Relaxed structures: TiSnSe4

Films of TiSnSe4 with (110) faces were cut to different thicknesses. Each has the bulk's composition, and bare surfaces. Indices refer to the conventional cell of the ordered crystal (Imma). The in-plane lattice was held at the bulk's, and all atoms relaxed.

The (110) surface of TiSnSe4 (Imma), 5.2 Å film, relaxed in PBEsol (VASP):
12
Lattice="7.4826 0.0003 0 -0.2311 7.479 0 0 0 15.8167" pbc="T T F"
Se 0.331 4.032 6.12
Se 3.689 0.372 6.367
Se 0.212 0.609 6.456
Se 3.97 3.67 6.828
Sn 2.186 5.542 6.889
Ti 1.914 2.321 6.987
Ti 0.059 0.408 8.83
Sn 4.331 0.037 8.928
Se 6.026 5.79 8.989
Se 1.718 2.162 9.361
Se 1.831 6.174 9.45
Se 5.782 1.938 9.697

The (110) surface of TiSnSe4 (Imma), 7.8 Å film, relaxed in PBEsol (VASP):
18
Lattice="7.4826 0.0003 0 -0.2311 7.479 0 0 0 18.4096" pbc="T T F"
Se 0.442 3.991 6.199
Se 3.786 0.342 6.419
Se 4.042 3.46 6.467
Se 0.323 0.416 6.719
Ti 1.952 2.186 6.936
Sn 2.419 5.443 6.873
Se 5.99 2.243 9.022
Se 5.88 5.934 9.037
Ti 0.338 0.349 9.205
Sn 4.079 0.349 9.205
Se 2.047 2.242 9.373
Se 1.938 5.933 9.388
Sn 5.509 2.733 11.536
Ti 5.975 5.991 11.474
Se 0.353 0.281 11.69
Se 3.885 4.717 11.943
Se 4.373 0.356 11.991
Se 0.003 4.185 12.211

The (110) surface of TiSnSe4 (Imma), 10.4 Å film, relaxed in PBEsol (VASP):
24
Lattice="7.4826 0.0003 0 -0.2311 7.479 0 0 0 21.0026" pbc="T T F"
Se 0.454 4.084 6.177
Se 3.77 0.399 6.396
Se 4.077 3.55 6.503
Se 0.279 0.517 6.672
Ti 1.97 2.277 6.913
Sn 2.424 5.499 6.916
Ti 0.22 0.372 9.095
Se 6.025 2.36 9.149
Sn 4.088 0.536 9.16
Se 2.003 2.329 9.311
Se 5.806 6.049 9.254
Se 1.933 6.113 9.402
Se 0.234 4.36 11.6
Se 0.417 0.491 11.749
Se 4.018 4.407 11.692
Sn 5.874 2.378 11.843
Se 4.112 0.386 11.854
Ti 5.919 6.25 11.907
Sn 0.862 3.889 14.087
Ti 4.069 4.442 14.089
Se 5.775 6.187 14.331
Se 2.861 2.296 14.499
Se 6.002 2.701 14.606
Se 2.215 5.901 14.825
